Relaxed structures: Ba2CaReO6

In Ba2CaReO6, one Ba atom in 8 was replaced by Sc, Rb or La. All runs used one cell of 40 atoms, in which the atoms and the lattice relaxed.

Ba2CaReO6 (Fm-3m), relaxed in r2SCAN:
{"group": "Fm-3m", "cell": {"a": 8.368}, "sites": [["Ba", "8c", 0.25, 0.25, 0.25], ["Ca", "4a", 0, 0, 0], ["O", "24e", 0, 0, 0.2714], ["Re", "4b", 0, 0, 0.5]]}

Ba2CaReO6 (Fm-3m), relaxed in PBEsol:
{"group": "Fm-3m", "cell": {"a": 8.313}, "sites": [["Ba", "8c", 0.25, 0.25, 0.25], ["Ca", "4a", 0, 0, 0], ["O", "24e", 0, 0, 0.2703], ["Re", "4b", 0, 0, 0.5]]}

Ba2CaReO6 (Fm-3m), relaxed in r2SCAN+SOC:
{"group": "Fm-3m", "cell": {"a": 8.369}, "sites": [["Ba", "8c", 0.25, 0.25, 0.25], ["Ca", "4a", 0, 0, 0], ["O", "24e", 0, 0, 0.2714], ["Re", "4b", 0, 0, 0.5]]}

Rb substituting for Ba in Ba2CaReO6 (Fm-3m), 1 in 8, relaxed in r2SCAN:
{"group": "P-43m", "cell": {"a": 8.37}, "sites": [["Ba", "1b", 0.5, 0.5, 0.5], ["Ba", "3c", 0, 0.5, 0.5], ["Ba", "3d", 0, 0, 0.5], ["Ca", "4e", 0.2476, 0.2476, 0.7524], ["O", "12i", 0.0249, 0.2552, 0.2552], ["O", "12i", 0.2519, 0.2519, 0.48], ["Rb", "1a", 0, 0, 0], ["Re", "4e", 0.2515, 0.2515, 0.2515]]}

Rb substituting for Ba in Ba2CaReO6 (Fm-3m), 1 in 8, relaxed in PBEsol:
{"group": "P-43m", "cell": {"a": 8.318}, "sites": [["Ba", "1b", 0.5, 0.5, 0.5], ["Ba", "3c", 0, 0.5, 0.5], ["Ba", "3d", 0, 0, 0.5], ["Ca", "4e", 0.2476, 0.2476, 0.7524], ["O", "12i", 0.024, 0.2556, 0.2556], ["O", "12i", 0.2521, 0.2521, 0.4813], ["Rb", "1a", 0, 0, 0], ["Re", "4e", 0.2518, 0.2518, 0.2518]]}

Rb substituting for Ba in Ba2CaReO6 (Fm-3m), 1 in 8, relaxed in r2SCAN+SOC:
{"group": "P-43m", "cell": {"a": 8.37}, "sites": [["Ba", "1b", 0.5, 0.5, 0.5], ["Ba", "3c", 0, 0.5, 0.5], ["Ba", "3d", 0, 0, 0.5], ["Ca", "4e", 0.2476, 0.2476, 0.7524], ["O", "12i", 0.0249, 0.2553, 0.2553], ["O", "12i", 0.2519, 0.2519, 0.48], ["Rb", "1a", 0, 0, 0], ["Re", "4e", 0.2514, 0.2514, 0.2514]]}

La substituting for Ba in Ba2CaReO6 (Fm-3m), 1 in 8, relaxed in r2SCAN:
40
Lattice="-0.002 -0.0148 8.3306 8.3224 0.0166 -0.002 0.0165 8.3702 -0.0148" pbc="T T T"
Re 4.14 0.033 0.027
O 4.045 1.96 0.032
O 0.147 2.229 -0.001
Re 0.047 4.156 0.005
Ca 4.196 4.208 -0.006
O 8.314 6.096 0.071
O 4.185 6.479 0.057
O 6.47 4.134 0.233
O 2.219 0.079 0.322
O 4.344 0.089 1.931
O 0.358 4.004 1.925
La 2.085 2.089 1.956
Ba 6.234 2.117 2.091
Ba 2.09 6.272 2.056
Ba 6.253 6.361 2.072
O 8.108 0.086 2.223
O 3.827 3.973 2.231
O 1.91 0.296 3.796
O 6.037 4.302 3.896
Re 0.002 0.033 4.126
Re 4.139 4.157 4.148
Ca 8.317 4.21 4.149
O 4.032 6.082 4.061
O 0.175 6.481 4.074
O 8.172 1.955 4.188
O 4.266 2.252 4.229
Ca 4.157 8.367 4.161
O 6.436 8.262 4.334
O 2.244 4.052 4.361
O 0.269 8.331 6.012
O 4.371 4.248 6.056
Ba 2.076 2.072 6.224
Ba 6.242 2.102 6.236
Ba 2.094 6.204 6.234
Ba 6.247 6.283 6.239
O 8.145 4.207 6.426
O 3.923 8.329 6.441
O 6.043 0.061 8.129
O 1.948 4.192 8.127
Ca 8.327 8.354 8.286

La substituting for Ba in Ba2CaReO6 (Fm-3m), 1 in 8, relaxed in PBEsol:
40
Lattice="-0.0033 -0.022 8.2774 8.2626 0.03 -0.0033 0.03 8.3207 -0.022" pbc="T T T"
Re 4.107 0.035 0.025
O 3.955 1.961 0.022
O 0.215 2.206 0.003
Re 0.058 4.133 0.004
Ca 4.178 4.189 -0.007
O 8.218 6.079 0.069
O 4.215 6.439 0.065
O 2.196 0.03 0.342
O 6.428 4.072 0.255
O 4.338 0.115 1.925
La 2.077 2.068 1.896
O 0.396 3.983 1.913
Ba 2.082 6.224 2.032
Ba 6.188 2.114 2.089
Ba 6.217 6.342 2.056
O 8.012 0.091 2.2
O 3.778 3.93 2.213
O 1.892 0.33 3.738
O 6.008 4.312 3.832
O 3.981 6.059 4.014
O 0.221 6.433 4.036
Re -0.001 0.029 4.099
Ca 4.105 0.003 4.147
Re 4.118 4.14 4.12
Ca 8.266 4.193 4.116
O 8.066 1.958 4.173
O 4.281 2.24 4.228
O 6.397 8.186 4.325
O 2.231 4.016 4.372
O 4.384 4.252 6.02
O 0.311 8.278 5.972
Ba 2.061 2.054 6.176
Ba 6.201 2.103 6.19
Ba 2.09 6.164 6.178
Ba 6.211 6.254 6.204
O 8.065 4.181 6.377
O 3.875 8.261 6.384
O 5.999 0.106 8.045
O 1.95 4.211 8.041
Ca 8.275 8.309 8.221

La substituting for Ba in Ba2CaReO6 (Fm-3m), 1 in 8, relaxed in r2SCAN+SOC:
40
Lattice="-0.0015 -0.0144 8.3319 8.3238 0.0168 -0.0015 0.0167 8.3733 -0.0143" pbc="T T T"
Re 4.141 0.033 0.026
O 4.051 1.961 0.027
Re 0.046 4.158 0.005
Ca 4.197 4.21 -0.004
O 8.32 6.098 0.078
O 4.181 6.482 0.062
O 6.471 4.14 0.243
O 2.22 0.089 0.332
O 4.352 0.093 1.931
O 0.369 3.996 1.924
La 2.087 2.089 1.954
Ba 6.235 2.12 2.092
Ba 2.09 6.274 2.056
Ba 6.252 6.369 2.073
O 8.102 0.089 2.225
O 3.818 3.966 2.233
O 1.91 0.304 3.787
O 6.038 4.307 3.888
Re 0.002 0.033 4.127
Re 4.141 4.16 4.149
Ca 8.319 4.211 4.149
O 4.03 6.085 4.057
O 0.179 6.484 4.071
O 8.168 1.955 4.195
O 4.271 2.254 4.236
Ca 4.157 8.371 4.162
O 6.438 8.262 4.343
O 2.245 4.054 4.372
O 0.277 8.33 6.013
O 4.38 4.256 6.057
Ba 2.077 2.072 6.226
Ba 6.244 2.103 6.239
Ba 2.095 6.203 6.235
Ba 6.249 6.286 6.241
O 8.139 4.214 6.428
O 3.916 8.328 6.443
O 6.045 0.055 8.124
O 1.948 4.19 8.121
O 0.14 2.215 8.325
Ca 8.329 8.357 8.288
